Computed properties of CoAuIn2 (Cmmm)

The starting structure is that of NiIn (P6/mmm), with Ni replaced by equal parts of Co and Au in one ordered arrangement.

How was it computed?
Structure relaxed by PBE in our DFT code. Also run on that structure: r2SCAN+rVV10 (our DFT code). Relaxed separately: the machine-learned potential PET-OMat-S.

Computing times, on virtual CPUs of a shared Intel Xeon (Granite Rapids) server
Method | k-points | One run
PBE (our DFT code) | 6×6×3 | 91 s on 8 CPUs
r2SCAN+rVV10 (our DFT code) | 6×6×3 | 2.7 min on 8 CPUs
PET-OMat-S | n/a | under 1 s on 1 CPU
One run is the wall time to compute the 12-atom cell from scratch, at fixed geometry with those k-points, plus any analysis of its bands, orbitals and charges, which differs between methods.

The spins were started parallel, and another order may lie lower. The k-mesh alone can make changes of about 3% in the density of states, so its trend here is hardly resolved. A review of the runs doubts the density of states, as the average over energy may be far from the value at the Fermi level itself, and can even change the other way.

Where are the atoms?
The crystal is orthorhombic, Cmmm (No. 65), with a = 5.537 Å, b = 9.618 Å, c = 9.276 Å. Its sites are Co 4e (1/4, 1/4, 0), 2c (0, 1/2, 1/2); In 8n (0, 0.332, 0.243), 2a (0, 0, 0), 2d (0, 0, 1/2); Au 2b (0, 1/2, 0), 4f (1/4, 1/4, 1/2).

What does the calculation predict?
Property | PBE | PET-OMat-S | r2SCAN+rVV10
Formation energy (eV/atom) | 0.008 | 0.000 | n/a
Spin moment per atom (μB) | 0.24 | n/a | 0.38
Volume per atom (Å³) | 20.58 | 20.44 | n/a
Bulk modulus (GPa) | n/a | 86 | n/a

It has no band gap in PBE, and the states at the Fermi level are mainly Co d. With 9×9×5 k-points in place of 6×6×3, PBE gives a spin moment per atom of 0.27 μB. Local-orbital PBE in the program CP2K has no result, as it didn't converge within the allowed steps.

What is known of its stability?
At 0 K, PET-OMat-S finds it unstable, with imaginary vibration at the zone centre (down to 38i cm⁻¹).